Relaxed structures: Ta11CdSe24

A second Cd atom was put on Ta sites at different distances from the first, in Cd-doped TaSe2. All runs used one cell of 36 atoms, in which the atoms and the lattice relaxed.

Ta11CdSe24 (P31m), relaxed in rVV10:
{"group": "P31m", "cell": {"a": 6.122, "c": 25.761}, "sites": [["Cd", "1a", 0, 0, 0.0206], ["Se", "1a", 0, 0, 0.1854], ["Se", "1a", 0, 0, 0.3162], ["Se", "2b", "1/3", "2/3", 0.1862], ["Se", "2b", "1/3", "2/3", 0.3166], ["Se", "3c", 0, 0.3332, 0.4338], ["Se", "3c", 0, 0.3333, 0.5643], ["Se", "3c", 0, 0.3379, 0.9305], ["Se", "3c", 0, 0.3949, 0.064], ["Se", "3c", 0, 0.6665, 0.6839], ["Se", "3c", 0, 0.6668, 0.8145], ["Ta", "1a", 0, 0, 0.749], ["Ta", "2b", "1/3", "2/3", 0.7491], ["Ta", "2b", "1/3", "2/3", 0.9906], ["Ta", "3c", 0, 0.6666, 0.4988], ["Ta", "3c", 0, 0.6666, 0.2512]]}

Ta5CdSe12 (P3), close pair, relaxed in rVV10:
{"group": "P3", "cell": {"a": 6.116, "c": 26.061}, "sites": [["Cd", "1b", "1/3", "2/3", 0.9984], ["Cd", "1c", "2/3", "1/3", 0.9984], ["Se", "1a", 0, 0, 0.6811], ["Se", "1a", 0, 0, 0.8097], ["Se", "1b", "1/3", "2/3", 0.6813], ["Se", "1b", "1/3", "2/3", 0.8108], ["Se", "1c", "2/3", "1/3", 0.6813], ["Se", "1c", "2/3", "1/3", 0.8108], ["Se", "3d", 0, 0.3328, 0.1883], ["Se", "3d", 0, 0.6666, 0.5651], ["Se", "3d", 0, 0.6667, 0.436], ["Se", "3d", 0.0002, 0.6746, 0.0717], ["Se", "3d", 0.28, 0.2797, 0.9333], ["Se", "3d", 0.3335, 0, 0.3176], ["Ta", "1a", 0, 0, 0.015], ["Ta", "1a", 0, 0, 0.253], ["Ta", "1b", "1/3", "2/3", 0.2529], ["Ta", "1c", "2/3", "1/3", 0.2529], ["Ta", "3d", 0, 0.3337, 0.7458], ["Ta", "3d", 0.3332, 0, 0.5007]]}

Ta5CdSe12 (Cm), middle pair, relaxed in rVV10:
{"group": "Cm", "cell": {"a": 6.211, "b": 10.763, "c": 25.745, "beta": 90.8}, "sites": [["Cd", "2a", 0.0436, 0, 0.2327], ["Cd", "2a", 0.1713, 0.5, 0.0746], ["Se", "2a", 0.0021, 0, 0.812], ["Se", "2a", 0.132, 0.5, 0.3193], ["Se", "2a", 0.1542, 0.5, 0.189], ["Se", "2a", 0.2516, 0, 0.0599], ["Se", "2a", 0.3124, 0, 0.4342], ["Se", "2a", 0.3204, 0, 0.5633], ["Se", "2a", 0.35, 0, 0.9303], ["Se", "2a", 0.4948, 0.5, 0.6826], ["Se", "4b", 0.002, 0.3335, 0.812], ["Se", "4b", 0.1592, 0.1695, 0.3176], ["Se", "4b", 0.2191, 0.1978, 0.1844], ["Se", "4b", 0.3128, 0.3336, 0.434], ["Se", "4b", 0.3202, 0.3332, 0.5633], ["Se", "4b", 0.3383, 0.3352, 0.9284], ["Se", "4b", 0.3864, 0.2919, 0.0583], ["Se", "4b", 0.4945, 0.1668, 0.6826], ["Ta", "2a", 0.165, 0.5, 0.7471], ["Ta", "2a", 0.4829, 0.5, 0.4987], ["Ta", "4b", 0.0043, 0.3307, 0.2572], ["Ta", "4b", 0.1649, 0.1667, 0.7473], ["Ta", "4b", 0.1749, 0.1666, 0.9839], ["Ta", "4b", 0.4834, 0.1666, 0.4986]]}

Ta5CdSe12 (P31m), far pair, relaxed in rVV10:
{"group": "P31m", "cell": {"a": 6.228, "c": 25.841}, "sites": [["Cd", "1a", 0, 0, 0.3203], ["Cd", "1a", 0, 0, 0.9231], ["Se", "1a", 0, 0, 0.6857], ["Se", "1a", 0, 0, 0.8121], ["Se", "2b", "1/3", "2/3", 0.6837], ["Se", "2b", "1/3", "2/3", 0.8129], ["Se", "3c", 0, 0.3307, 0.1832], ["Se", "3c", 0, 0.4187, 0.313], ["Se", "3c", 0, 0.5794, 0.9379], ["Se", "3c", 0, 0.6684, 0.5682], ["Se", "3c", 0, 0.6704, 0.0672], ["Se", "3c", 0, 0.6706, 0.4397], ["Ta", "2b", "1/3", "2/3", 0.0122], ["Ta", "2b", "1/3", "2/3", 0.2386], ["Ta", "3c", 0, 0.3363, 0.5043], ["Ta", "3c", 0, 0.3384, 0.7482]]}
